Relaxed structures: InGa5PSb5

In InGa5PSb5, every Ga atom was replaced by B or Al. Each began in the structure of InGa5PSb5, and the atoms and the lattice relaxed within its symmetry.

InGa5PSb5 (P3m1), relaxed in r2SCAN (VASP):
{"group": "P3m1", "cell": {"a": 4.313, "c": 21.177}, "sites": [["Ga", "1a", 0, 0, 0.4893], ["Ga", "1b", "1/3", "2/3", 0.1795], ["Ga", "1b", "1/3", "2/3", 0.6569], ["Ga", "1c", "2/3", "1/3", 0.3474], ["Ga", "1c", "2/3", "1/3", 0.8246], ["In", "1a", 0, 0, 0.0001], ["P", "1a", 0, 0, 0.3777], ["Sb", "1a", 0, 0, 0.8672], ["Sb", "1b", "1/3", "2/3", 0.0546], ["Sb", "1b", "1/3", "2/3", 0.5319], ["Sb", "1c", "2/3", "1/3", 0.2214], ["Sb", "1c", "2/3", "1/3", 0.6994]]}

InGa5PSb5 (P3m1), relaxed in PBEsol (VASP):
{"group": "P3m1", "cell": {"a": 4.296, "c": 21.093}, "sites": [["Ga", "1a", 0, 0, 0.4892], ["Ga", "1b", "1/3", "2/3", 0.1797], ["Ga", "1b", "1/3", "2/3", 0.6568], ["Ga", "1c", "2/3", "1/3", 0.3477], ["Ga", "1c", "2/3", "1/3", 0.8245], ["In", "1a", 0, 0, 0], ["P", "1a", 0, 0, 0.3774], ["Sb", "1a", 0, 0, 0.8672], ["Sb", "1b", "1/3", "2/3", 0.0547], ["Sb", "1b", "1/3", "2/3", 0.5318], ["Sb", "1c", "2/3", "1/3", 0.2217], ["Sb", "1c", "2/3", "1/3", 0.6993]]}

InGa5PSb5 (P3m1), relaxed in vdW-DF2 (VASP):
{"group": "P3m1", "cell": {"a": 4.511, "c": 22.073}, "sites": [["Ga", "1a", 0, 0, 0.4893], ["Ga", "1b", "1/3", "2/3", 0.1797], ["Ga", "1b", "1/3", "2/3", 0.6567], ["Ga", "1c", "2/3", "1/3", 0.3474], ["Ga", "1c", "2/3", "1/3", 0.8247], ["In", "1a", 0, 0, 0.0004], ["P", "1a", 0, 0, 0.3783], ["Sb", "1a", 0, 0, 0.8673], ["Sb", "1b", "1/3", "2/3", 0.0541], ["Sb", "1b", "1/3", "2/3", 0.5316], ["Sb", "1c", "2/3", "1/3", 0.2212], ["Sb", "1c", "2/3", "1/3", 0.6993]]}

InB5PSb5 (P3m1), unstable to distortion according to a learned potential, relaxed in PBEsol (VASP):
{"group": "P3m1", "cell": {"a": 3.553, "c": 20.973}, "sites": [["B", "1a", 0, 0, 0.4878], ["B", "1b", "1/3", "2/3", 0.219], ["B", "1b", "1/3", "2/3", 0.6346], ["B", "1c", "2/3", "1/3", 0.3675], ["B", "1c", "2/3", "1/3", 0.7809], ["In", "1a", 0, 0, 0.97], ["P", "1a", 0, 0, 0.3954], ["Sb", "1a", 0, 0, 0.8232], ["Sb", "1b", "1/3", "2/3", 0.1114], ["Sb", "1b", "1/3", "2/3", 0.5277], ["Sb", "1c", "2/3", "1/3", 0.258], ["Sb", "1c", "2/3", "1/3", 0.6745]]}

InAl5PSb5 (P3m1), relaxed in PBEsol (VASP):
{"group": "P3m1", "cell": {"a": 4.32, "c": 21.215}, "sites": [["Al", "1a", 0, 0, 0.4878], ["Al", "1b", "1/3", "2/3", 0.1794], ["Al", "1b", "1/3", "2/3", 0.6568], ["Al", "1c", "2/3", "1/3", 0.3481], ["Al", "1c", "2/3", "1/3", 0.8257], ["In", "1a", 0, 0, 0.0004], ["P", "1a", 0, 0, 0.3759], ["Sb", "1a", 0, 0, 0.8684], ["Sb", "1b", "1/3", "2/3", 0.0541], ["Sb", "1b", "1/3", "2/3", 0.5313], ["Sb", "1c", "2/3", "1/3", 0.222], ["Sb", "1c", "2/3", "1/3", 0.7]]}

InAl5PSb5 (P3m1), relaxed in vdW-DF2 (VASP):
{"group": "P3m1", "cell": {"a": 4.462, "c": 21.93}, "sites": [["Al", "1a", 0, 0, 0.4882], ["Al", "1b", "1/3", "2/3", 0.1803], ["Al", "1b", "1/3", "2/3", 0.6562], ["Al", "1c", "2/3", "1/3", 0.3479], ["Al", "1c", "2/3", "1/3", 0.8245], ["In", "1a", 0, 0, 0.0003], ["P", "1a", 0, 0, 0.378], ["Sb", "1a", 0, 0, 0.8668], ["Sb", "1b", "1/3", "2/3", 0.0552], ["Sb", "1b", "1/3", "2/3", 0.5312], ["Sb", "1c", "2/3", "1/3", 0.2224], ["Sb", "1c", "2/3", "1/3", 0.699]]}

InAl5PSb5 (P3m1), relaxed in PBEsol0 (VASP):
{"group": "P3m1", "cell": {"a": 4.287, "c": 21.092}, "sites": [["Al", "1a", 0, 0, 0.4884], ["Al", "1b", "1/3", "2/3", 0.1784], ["Al", "1b", "1/3", "2/3", 0.6574], ["Al", "1c", "2/3", "1/3", 0.3469], ["Al", "1c", "2/3", "1/3", 0.8261], ["In", "1a", 0, 0, 0.0006], ["P", "1a", 0, 0, 0.3763], ["Sb", "1a", 0, 0, 0.8688], ["Sb", "1b", "1/3", "2/3", 0.0535], ["Sb", "1b", "1/3", "2/3", 0.5319], ["Sb", "1c", "2/3", "1/3", 0.2213], ["Sb", "1c", "2/3", "1/3", 0.7005]]}

InAl5PSb5 (P3m1), held on the lattice of InGa5PSb5, relaxed in r2SCAN (VASP):
{"group": "P3m1", "cell": {"a": 4.313, "c": 21.176}, "sites": [["Al", "1a", 0, 0, 0.4881], ["Al", "1b", "1/3", "2/3", 0.179], ["Al", "1b", "1/3", "2/3", 0.6571], ["Al", "1c", "2/3", "1/3", 0.3473], ["Al", "1c", "2/3", "1/3", 0.8258], ["In", "1a", 0, 0, 0.0005], ["P", "1a", 0, 0, 0.3764], ["Sb", "1a", 0, 0, 0.8682], ["Sb", "1b", "1/3", "2/3", 0.0542], ["Sb", "1b", "1/3", "2/3", 0.5316], ["Sb", "1c", "2/3", "1/3", 0.2216], ["Sb", "1c", "2/3", "1/3", 0.7001]]}

InAl5PSb5 (P3m1), held on the lattice of InGa5PSb5, relaxed in PBEsol (VASP):
{"group": "P3m1", "cell": {"a": 4.296, "c": 21.094}, "sites": [["Al", "1a", 0, 0, 0.4877], ["Al", "1b", "1/3", "2/3", 0.1795], ["Al", "1b", "1/3", "2/3", 0.6567], ["Al", "1c", "2/3", "1/3", 0.3484], ["Al", "1c", "2/3", "1/3", 0.8256], ["In", "1a", 0, 0, 0.0002], ["P", "1a", 0, 0, 0.3757], ["Sb", "1a", 0, 0, 0.8684], ["Sb", "1b", "1/3", "2/3", 0.0543], ["Sb", "1b", "1/3", "2/3", 0.5313], ["Sb", "1c", "2/3", "1/3", 0.2222], ["Sb", "1c", "2/3", "1/3", 0.6999]]}
